Crystal record: CaSbSe2F (P4/nmm)

This crystal was modelled from CaBiSe2F (P4/nmm) by replacing Bi by Sb.

Method
We optimised the atoms and lattice with plane-wave rev-vdW-DF2 in VASP, keeping the symmetry. For comparison we relaxed it with the machine-learned potential PET-MAD-S 1.6+D3(BJ).

Computing times, on virtual CPUs of a shared Intel Xeon server
Method | k-points | One run
rev-vdW-DF2 (VASP) | 6×6×2 | not given
r2SCAN+D3(BJ) (GPAW) | 6×6×2 | 13 min on 8 CPUs
PET-MAD-S 1.6+D3(BJ) | n/a | under 1 s on 1 CPU
One run is the wall time to compute the 10-atom cell from scratch, at fixed geometry with those k-points, plus any analysis of its bands, orbitals and charges, which differs between methods.

Structure
The crystal is tetragonal (P4/nmm). Its primitive cell in POSCAR format:
CaSbSe2F
1.0
3.9983 0 0
0 3.9983 0
0 0 14.1639
F Ca Se Sb
2 2 4 2
Direct
0 0 0
0.5 0.5 0
0.5 0 0.0922
0 0.5 0.9078
0.5 0 0.3935
0 0.5 0.6065
0.5 0 0.8169
0 0.5 0.1831
0.5 0 0.6354
0 0.5 0.3646

Ca has 4 F at 2.39 Å; Sb has 5 Se at 2.57 to 2.86 Å.

Stability
At 0 K, PET-MAD-S 1.6+D3(BJ) finds it unstable, with imaginary vibration at the zone centre (down to 82i cm⁻¹).

Properties
Formation energy (eV/atom): rev-vdW-DF2 gives −1.756, PET-MAD-S 1.6+D3(BJ) gives −1.890
Volume per atom (Å³): rev-vdW-DF2 gives 22.64, PET-MAD-S 1.6+D3(BJ) gives 22.38